Relaxed structures: NiO

The outermost plane of Ni on both faces of a (001) film of NiO was replaced by Mg, Co or Cu. The film has 10 atoms in its cell. They relaxed, at the in-plane lattice that an earlier step gave it.

A (001) film of NiO, about 10 Å thick, relaxed in PBEsol (Quantum ESPRESSO) (doubtful):
10
Lattice="2.8971 0 0 0 2.8971 0 0 0 21.1884" pbc="T T F"
Ni 1.449 1.449 6.35
O 0 0 6.53
Ni 0 0 8.487
O 1.449 1.449 8.691
O 0 0 10.594
Ni 1.449 1.449 10.594
O 1.449 1.449 12.497
Ni 0 0 12.701
O 0 0 14.658
Ni 1.449 1.449 14.838

A (001) film of NiO, about 10 Å thick, with Cu for the outermost Ni, spin-polarized, relaxed in PBEsol (Quantum ESPRESSO):
10
Lattice="2.8971 0 0 0 2.8971 0 0 0 21.509" pbc="T T F"
Cu 1.449 1.449 6.44
O 0 0 6.62
Ni 0 0 8.611
O 1.449 1.449 8.872
O 0 0 10.755
Ni 1.449 1.449 10.755
O 1.449 1.449 12.637
Ni 0 0 12.898
O 0 0 14.889
Cu 1.449 1.449 15.069
